Relaxed structures: PdNi

Biaxial strain was applied to PdNi in the (0001) plane. Positive strain is tensile. The atoms and the rest of the lattice relaxed, so that the only stress is the imposed one.

PdNi (P-3m1), -1% biaxial strain in the (0001) plane, spin-polarized, relaxed in PBEsol (VASP):
{"group": "P-3m1", "cell": {"a": 2.619, "c": 8.488}, "sites": [["Ni", "2d", "1/3", "2/3", 0.3896], ["Pd", "2d", "1/3", "2/3", 0.8603]]}

PdNi (P-3m1), -2% biaxial strain in the (0001) plane, spin-polarized, relaxed in PBEsol (VASP):
{"group": "P-3m1", "cell": {"a": 2.593, "c": 8.571}, "sites": [["Ni", "2d", "1/3", "2/3", 0.3895], ["Pd", "2d", "1/3", "2/3", 0.8604]]}

PdNi (P-3m1), -3% biaxial strain in the (0001) plane, spin-polarized, relaxed in PBEsol (VASP):
{"group": "P-3m1", "cell": {"a": 2.566, "c": 8.649}, "sites": [["Ni", "2d", "1/3", "2/3", 0.3895], ["Pd", "2d", "1/3", "2/3", 0.8605]]}

PdNi (P-3m1), -3% biaxial strain in the (0001) plane, other dimensions held, spin-polarized, relaxed in PBEsol (VASP):
{"group": "P-3m1", "cell": {"a": 2.566, "c": 8.401}, "sites": [["Ni", "2d", "1/3", "2/3", 0.3894], ["Pd", "2d", "1/3", "2/3", 0.8607]]}
